CaCo2Ga3 (Cmcm)

The starting structure is Materials Project mp-1101789.

Method
VASP relaxed the atoms and the lattice in PBE, with PBE PAW potentials (Ca_pv, Co, Ga_d), a 520 eV cutoff, Gaussian smearing of 0.1 eV and 5×5×5 k-points along the computed cell's own vectors. The spins are collinear and spin–orbit coupling is left out, so no moment has an orbital part. An atom's moment is the part within a sphere round it, so the atoms' moments needn't add up to the cell's.

Computing times, on virtual CPUs of a shared Intel Xeon server
Method | k-points | Work | Runs | Total CPU time
PBE (VASP) | 5×5×5 | 1 cell of 12 atoms, relaxed | 6 | 3.5 h
A total includes any relaxation, mostly from another method's geometry, and further runs for band edges, spin states, other properties or references, whose cells and meshes can differ.

The PBE formation energy is against the pure elements, each relaxed by the same method, and has no fitted corrections. In a test on known compounds, such values lay typically 0.05 eV per atom from measured enthalpies, and over 0.18 in one case of ten. It doesn't show whether the crystal is stable against other compounds.

Structure
The crystal is orthorhombic (Cmcm). Its 12-atom cell in extended XYZ format, in Å:
12
Lattice="4.8619 -3.8634 0 4.8619 3.8634 0 0 0 5.281" pbc="T T T"
Ca 4.862 1.188 3.961
Ca 4.862 -1.188 1.32
Co 7.721 0 0
Co 7.721 0 2.64
Co 2.003 0 0
Co 2.003 0 2.64
Ga 4.862 -3.514 3.961
Ga 4.862 3.514 1.32
Ga 6.747 -1.721 3.961
Ga 6.747 1.721 1.32
Ga 2.977 1.721 1.32
Ga 2.977 -1.721 3.961

Spin moments in μB, in the same order of atoms:
PBE: 0.00 0.00 0.00 0.00 0.00 0.00 0.00 0.00 0.00 0.00 0.00 0.00

Results
Net spin moment of the 12-atom cell: PBE gives 0.00 μB
Formation energy: PBE gives −0.373 eV/atom
Volume: PBE gives 16.53 Å³ per atom

In PBE the state given has no atom with a moment of 0.1 μB or more, and no gap or one of under 0.1 eV. Its spins started with sizes of 2.5 μB on Co. The crystal was first relaxed from a start with parallel spins, and two other patterns of signs were then tried at that geometry. Both ended with much the same moments as the first. An order that wasn't tried may lie lower. The relaxation kept the symmetry of the atoms and their starting spins. Any distortions of under 0.02 Å were then averaged out.